Relaxed structures: Ti2N

Biaxial strain was applied to Ti2N in the (110) plane. Positive strain is tensile. The atoms and the rest of the lattice relaxed, so that the only stress is the imposed one.

Ti2N (P42/mnm), -1.2% biaxial strain in the (110) plane, relaxed in r2SCAN (VASP):
{"group": "Cmmm", "cell": {"a": 6.907, "b": 7.035, "c": 2.991}, "sites": [["N", "2a", 0, 0, 0], ["N", "2c", 0, 0.5, 0.5], ["Ti", "4h", 0.2031, 0, 0.5], ["Ti", "4i", 0, 0.2963, 0]]}

Ti2N (P42/mnm), -1.2% biaxial strain in the (110) plane, relaxed in PBEsol (VASP):
{"group": "Cmmm", "cell": {"a": 6.852, "b": 6.979, "c": 2.968}, "sites": [["N", "2a", 0, 0, 0], ["N", "2c", 0, 0.5, 0.5], ["Ti", "4h", 0.2031, 0, 0.5], ["Ti", "4i", 0, 0.2963, 0]]}

Ti2N (P42/mnm), +1.2% biaxial strain in the (110) plane, relaxed in r2SCAN (VASP):
{"group": "Cmmm", "cell": {"a": 6.948, "b": 7.075, "c": 3.064}, "sites": [["N", "2a", 0, 0, 0], ["N", "2c", 0, 0.5, 0.5], ["Ti", "4g", 0.2026, 0.5, 0], ["Ti", "4j", 0, 0.2032, 0.5]]}

Ti2N (P42/mnm), +1.2% biaxial strain in the (110) plane, relaxed in PBEsol (VASP):
{"group": "Cmmm", "cell": {"a": 6.894, "b": 7.019, "c": 3.04}, "sites": [["N", "2a", 0, 0, 0], ["N", "2c", 0, 0.5, 0.5], ["Ti", "4g", 0.2025, 0.5, 0], ["Ti", "4j", 0, 0.2031, 0.5]]}

Ti2N (P42/mnm), +2.4% biaxial strain in the (110) plane, relaxed in r2SCAN (VASP):
{"group": "Cmmm", "cell": {"a": 6.907, "b": 7.159, "c": 3.1}, "sites": [["N", "2a", 0, 0, 0], ["N", "2c", 0, 0.5, 0.5], ["Ti", "4g", 0.2023, 0.5, 0], ["Ti", "4j", 0, 0.2036, 0.5]]}

Ti2N (P42/mnm), +2.4% biaxial strain in the (110) plane, relaxed in PBEsol (VASP):
{"group": "Cmmm", "cell": {"a": 6.855, "b": 7.102, "c": 3.076}, "sites": [["N", "2a", 0, 0, 0], ["N", "2c", 0, 0.5, 0.5], ["Ti", "4g", 0.2021, 0.5, 0], ["Ti", "4j", 0, 0.2033, 0.5]]}

Ti2N (P42/mnm), +2.4% biaxial strain in the (110) plane, other dimensions held, relaxed in r2SCAN (VASP):
{"group": "Cmmm", "cell": {"a": 6.991, "b": 7.159, "c": 3.1}, "sites": [["N", "2a", 0, 0, 0], ["N", "2c", 0, 0.5, 0.5], ["Ti", "4g", 0.2021, 0.5, 0], ["Ti", "4j", 0, 0.2029, 0.5]]}

Ti2N (P42/mnm), +2.4% biaxial strain in the (110) plane, other dimensions held, relaxed in PBEsol (VASP):
{"group": "Cmmm", "cell": {"a": 6.936, "b": 7.102, "c": 3.076}, "sites": [["N", "2a", 0, 0, 0], ["N", "2c", 0, 0.5, 0.5], ["Ti", "4g", 0.202, 0.5, 0], ["Ti", "4j", 0, 0.2027, 0.5]]}
